Relaxed structures: YbRhIn5

One point defect at a time was put into YbRhIn5: Rh vacancy; C interstitial. The perfect cell has 28 atoms. Its lattice was held, and the atoms relaxed.

A neutral Rh vacancy in YbRhIn5 (P4/mmm), 28-atom cell, relaxed in r2SCAN:
{"group": "I4/mmm", "cell": {"a": 9.234, "c": 14.922}, "sites": [["In", "8f", 0.25, 0.25, 0.25], ["In", "16n", 0, 0.2449, 0.4017], ["In", "16n", 0, 0.2499, 0.1004], ["Rh", "2a", 0, 0, 0], ["Rh", "4c", 0, 0.5, 0], ["Yb", "4d", 0, 0.5, 0.25], ["Yb", "4e", 0, 0, 0.2502]]}

A neutral Rh vacancy in YbRhIn5 (P4/mmm), 28-atom cell, relaxed in PBEsol:
{"group": "I4/mmm", "cell": {"a": 9.162, "c": 14.789}, "sites": [["In", "8f", 0.25, 0.25, 0.25], ["In", "16n", 0, 0.2442, 0.4013], ["In", "16n", 0, 0.2501, 0.1009], ["Rh", "2a", 0, 0, 0], ["Rh", "4c", 0, 0.5, 0], ["Yb", "4d", 0, 0.5, 0.25], ["Yb", "4e", 0, 0, 0.2498]]}

A neutral C interstitial in YbRhIn5 (P4/mmm), 28-atom cell, relaxed in r2SCAN:
{"group": "Immm", "cell": {"a": 9.234, "b": 9.234, "c": 14.922}, "sites": [["C", "2d", 0, 0.5, 0], ["In", "4g", 0, 0.2435, 0], ["In", "4h", 0, 0.2526, 0.5], ["In", "4i", 0, 0, 0.1536], ["In", "4i", 0, 0, 0.3508], ["In", "4j", 0, 0.5, 0.1538], ["In", "4j", 0, 0.5, 0.3522], ["In", "16o", 0.2487, 0.2529, 0.3496], ["Rh", "8m", 0.2479, 0.5, 0.2471], ["Yb", "4e", 0.2476, 0, 0], ["Yb", "4f", 0.2468, 0, 0.5]]}

A neutral C interstitial in YbRhIn5 (P4/mmm), 28-atom cell, relaxed in PBEsol:
{"group": "Immm", "cell": {"a": 9.162, "b": 9.162, "c": 14.789}, "sites": [["C", "2d", 0, 0.5, 0], ["In", "4g", 0, 0.2431, 0], ["In", "4h", 0, 0.2521, 0.5], ["In", "4i", 0, 0, 0.1527], ["In", "4i", 0, 0, 0.3512], ["In", "4j", 0, 0.5, 0.1539], ["In", "4j", 0, 0.5, 0.3531], ["In", "16o", 0.2489, 0.2523, 0.3503], ["Rh", "8m", 0.2481, 0.5, 0.2478], ["Yb", "4e", 0.2479, 0, 0], ["Yb", "4f", 0.2469, 0, 0.5]]}
